Computed properties of Co3NiS8 (C2/m)

This crystal was built from Co3NiSe8 (C2/m) by replacing Se by S.

Our DFT code relaxed the cell in r2SCAN+rVV10, with our DFT code's soft PAW datasets, plane waves to 500 eV, Gaussian smearing of 0.1 eV. That geometry also served for the hybrid HSE06 (our DFT code). A copy was also relaxed with rVV10 (our DFT code).

Computing times, on virtual CPUs of a shared AMD EPYC server
Method | k-points | One run
r2SCAN+rVV10 (our DFT code) | 6×6×6 | 87 s on 1 CPU
r2SCAN+rVV10 (VASP) | 6×6×6 | not given
rVV10 (our DFT code) | 6×6×6 | 62 s on 1 CPU
r2SCAN (our DFT code) | 6×6×6 | 51 s on 1 CPU
HSE06 (our DFT code) | 6×6×6 | 75 s on 6 CPUs
PBEsol+DMFT (w2dynamics) | 6×6×6 | not given
One run is the wall time to compute the 12-atom cell from scratch, at fixed geometry with those k-points, plus any analysis of its bands, orbitals and charges, which differs between methods. DMFT's k-points and times are for primitive cells, which can have fewer atoms, and one run covers its bands and all the iterations of its loop.

The properties listed below are for a state with no moment on Co or Ni. The formation energy's elemental references include the S8 molecule. HSE06 tends to make a metal's bands too wide and its moments too large, so a GGA is often nearer to measurement. The density of states is a broadened average over interpolated bands, and can be 20% or more from the value at the Fermi level itself.

The crystal is monoclinic, C2/m (No. 12), with a = 9.437 Å, b = 6.649 Å, c = 7.400 Å, β = 129.1°. Its sites are Co 2b (0, 1/2, 0), 4f (1/4, 1/4, 1/2); Ni 2a (0, 0, 0); S 4i (0.047, 0, 0.339), 4i (0.546, 0, 0.337), 8j (0.204, 0.252, 0.166).

Method | Formation energy (eV/atom) | Volume per atom (Å³) | Density of states within 0.4 eV of E_F (states/eV per atom)
r2SCAN+rVV10 | −0.461 | 15.01 | 0.56
HSE06 | n/a | n/a | 0.35
rVV10 | −0.443 | 15.81 | 0.71

It has no band gap in r2SCAN+rVV10, and the states at the Fermi level are mainly S p and Co d. It has none in HSE06 either. Dynamical mean-field theory (PBEsol+DMFT in w2dynamics; U = 7.3 eV and J = 0.88 eV on Co d; U = 8.5 eV and J = 0.93 eV on Ni d; a static U of 3 eV on S p) describes the paramagnet at 600 K. Such results depend on U and J, and some true Mott insulators stay metals. The paramagnet is a Fermi liquid. It has a mass enhancement of 1.1 and no large unscreened d moment.